Crystal record: Cs2AuBr (P4/mmm)

This crystal was built from Cs2AuCl (P4/mmm) by replacing Cl by Br.

We optimised the atoms and lattice with plane-wave HSE06 in VASP, keeping the symmetry. For comparison we relaxed it with r2SCAN (VASP), the machine-learned potential SevenNet-l3i5 and r2SCAN+D3(BJ) (VASP).

Computing times, on virtual CPUs of a shared AMD EPYC server
Method | k-points | One run
HSE06 (VASP) | 4×4×2 | 5.6 min on 1 CPU
r2SCAN (VASP) | 7×7×3 | 54 s on 1 CPU
r2SCAN+D3(BJ) (VASP) | 7×7×3 | 69 s on 1 CPU
DD-RSH-CAM (VASP) | 4×4×2 | 3.1 min on 2 CPUs
SevenNet-l3i5 | n/a | under 1 s on 1 CPU
One run is the wall time to compute the 4-atom cell from scratch, at fixed geometry with those k-points, plus any analysis of its bands, orbitals and charges, which differs between methods. One run of DD-RSH-CAM (VASP) leaves out the run for its permittivity. Semilocal runs correct the energies, forces and stresses of HSE06 (VASP) for a coarse k-mesh, and a single run's time leaves them out.

The formation energy's elemental references include the Br2 molecule. The HSE06 k-mesh is coarse, which can put its gap about 0.05 eV off.

Property | Method and value
Band gap (eV) | HSE06 gives 2.58, r2SCAN gives 2.62, r2SCAN+D3(BJ) gives 2.64
Formation energy (eV/atom) | HSE06 gives −1.097, r2SCAN gives −1.240, SevenNet-l3i5 gives −1.077, r2SCAN+D3(BJ) gives −1.257
Volume per atom (Å³) | HSE06 gives 41.93, r2SCAN gives 40.03, SevenNet-l3i5 gives 42.84, r2SCAN+D3(BJ) gives 38.75
Bulk modulus (GPa) | SevenNet-l3i5 gives 13
Harmonic-mean electron mass (m_e) | r2SCAN gives 0.353
Harmonic-mean hole mass (m_e) | r2SCAN gives 0.61
Shear modulus (GPa) | SevenNet-l3i5 gives 5
Debye temperature from elasticity (K) | SevenNet-l3i5 gives 95
Highest TO phonon at Γ (cm⁻¹) | HSE06 gives 71, r2SCAN gives 79, SevenNet-l3i5 gives 68

In HSE06 the gap is indirect; the valence edge is mainly Au s; the conduction edge is mainly Au p and Cs s. Local-orbital LDA in the program SIESTA disagrees on the volume per atom, giving 32.94 Å³. PBEsol in the program VASP disagrees on the Debye temperature from elasticity, giving 122 K.

At 0 K, HSE06 finds no imaginary vibration at the zone centre.

The crystal is tetragonal (P4/mmm). Its primitive cell in extended XYZ format, in Å:
4
Lattice="4.3636 0 0 0 4.3636 0 0 0 8.8074" pbc="T T T"
Br 2.182 2.182 4.404
Cs 0 0 2.245
Cs 0 0 6.562
Au 2.182 2.182 0